Computed properties of SrFe2SnO6 (P4/mmm)

SrFe2SnO6 was derived from SrFe2HfO6 (P4/mmm; itself made from LaAlO3 by substitution) by replacing Hf by Sn.

PBE: plane-wave DFT, gave the structure
HSE06: hybrid DFT, at the PBE geometry
MACE-MPA-0: machine-learned potential, relaxed for itself

Computing times, on virtual CPUs of a shared Intel Xeon (Granite Rapids) server
Method | k-points | One run
PBE | 8×8×4 | 69 s on 1 CPU
r2SCAN+rVV10 | 8×8×4 | 1.9 min on 2 CPUs
HSE06 | 4×4×2 | 3.6 min on 2 CPUs
MACE-MPA-0 | n/a | under 1 s on 1 CPU
One run is the wall time to compute the 10-atom cell from scratch, at fixed geometry with those k-points, plus any analysis of its bands, orbitals and charges, which differs between methods.

A machine-learned potential finds that this structure, once disturbed, distorts and gains at least 226 meV per atom. The density of states is a broadened average over interpolated bands, and can be 20% or more from the value at the Fermi level itself. Bulk SrFe2SnO6 was computed with parallel spins. At its relaxed geometry under PBE, the lower of two antiparallel starts ends about 15 meV per magnetic atom higher, and no other order was tried.

{"space_group": "P4/mmm (No. 123)", "abc_angstrom": [3.84, 3.84, 7.696], "angles": [90, 90, 90], "sites": [["O", "4i", 0, 0.5, 0.2527], ["O", "1a", 0, 0, 0], ["O", "1b", 0, 0, 0.5], ["Fe", "2g", 0, 0, 0.2498], ["Sr", "1c", 0.5, 0.5, 0], ["Sn", "1d", 0.5, 0.5, 0.5]]}

Property | Method and value
Formation energy (eV/atom) | PBE gives −1.515
Spin moment per atom (μB) | PBE gives 0.69, HSE06 gives 0.82
Volume per atom (Å³) | PBE gives 11.35, MACE-MPA-0 gives 12.01
Bulk modulus (GPa) | MACE-MPA-0 gives 164
Density of states at E_F (states/eV per atom) | PBE gives 0.31

It has no band gap in PBE, and the states at the Fermi level are mainly Fe d and O p.

At 0 K, MACE-MPA-0 finds it unstable, with imaginary vibration at the zone centre (down to 171i cm⁻¹).